Relaxed structures: Na2PdO3

In Na2PdO3, every Na atom was replaced by Li or K. Each began in the structure of Na2PdO3, and the atoms and the lattice relaxed within its symmetry.

Na2PdO3 (C2/m), relaxed in LDA (VASP):
{"group": "C2/m", "cell": {"a": 5.313, "b": 9.199, "c": 5.495, "beta": 109.09}, "sites": [["Na", "2a", 0, 0, 0], ["Na", "2d", 0, 0.5, 0.5], ["Na", "4g", 0, 0.3416, 0], ["O", "4i", 0.2093, 0, 0.7099], ["O", "8j", 0.2477, 0.1816, 0.29], ["Pd", "4h", 0, 0.1669, 0.5]]}

Li2PdO3 (C2/m), relaxed in r2SCAN (our DFT code):
{"group": "C2/m", "cell": {"a": 5.111, "b": 8.839, "c": 5.074, "beta": 109.67}, "sites": [["Li", "2a", 0, 0, 0], ["Li", "2d", 0, 0.5, 0.5], ["Li", "4g", 0, 0.3365, 0], ["O", "4i", 0.2315, 0, 0.7366], ["O", "8j", 0.2484, 0.1738, 0.2661], ["Pd", "4h", 0, 0.1667, 0.5]]}

Li2PdO3 (C2/m), relaxed in PBEsol (our DFT code):
{"group": "C2/m", "cell": {"a": 5.109, "b": 8.836, "c": 5.061, "beta": 109.7}, "sites": [["Li", "2a", 0, 0, 0], ["Li", "2d", 0, 0.5, 0.5], ["Li", "4g", 0, 0.336, 0], ["O", "4i", 0.2308, 0, 0.736], ["O", "8j", 0.2484, 0.174, 0.2667], ["Pd", "4h", 0, 0.1667, 0.5]]}

Li2PdO3 (C2/m), relaxed in r2SCAN+D3(BJ)-ATM (our DFT code):
{"group": "C2/m", "cell": {"a": 5.094, "b": 8.811, "c": 5.048, "beta": 109.68}, "sites": [["Li", "2a", 0, 0, 0], ["Li", "2d", 0, 0.5, 0.5], ["Li", "4g", 0, 0.3368, 0], ["O", "4i", 0.2325, 0, 0.7376], ["O", "8j", 0.2484, 0.1735, 0.265], ["Pd", "4h", 0, 0.1667, 0.5]]}

K2PdO3 (C2/m), relaxed in PBEsol (our DFT code):
{"group": "C2/m", "cell": {"a": 5.691, "b": 9.865, "c": 6.241, "beta": 108.46}, "sites": [["K", "2a", 0, 0, 0], ["K", "2d", 0, 0.5, 0.5], ["K", "4g", 0, 0.3449, 0], ["O", "4i", 0.1796, 0, 0.6842], ["O", "8j", 0.2424, 0.1925, 0.3131], ["Pd", "4h", 0, 0.1669, 0.5]]}

K2PdO3 (C2/m), relaxed in LDA (VASP):
{"group": "C2/m", "cell": {"a": 5.622, "b": 9.743, "c": 6.151, "beta": 108.49}, "sites": [["K", "2a", 0, 0, 0], ["K", "2d", 0, 0.5, 0.5], ["K", "4g", 0, 0.3464, 0], ["O", "4i", 0.1803, 0, 0.6847], ["O", "8j", 0.242, 0.1923, 0.3116], ["Pd", "4h", 0, 0.1669, 0.5]]}

K2PdO3 (C2/m), relaxed in r2SCAN+D3(BJ)-ATM (our DFT code):
{"group": "C2/m", "cell": {"a": 5.684, "b": 9.849, "c": 6.274, "beta": 108.23}, "sites": [["K", "2a", 0, 0, 0], ["K", "2d", 0, 0.5, 0.5], ["K", "4g", 0, 0.3458, 0], ["O", "4i", 0.1792, 0, 0.6846], ["O", "8j", 0.2421, 0.1927, 0.312], ["Pd", "4h", 0, 0.1669, 0.5]]}
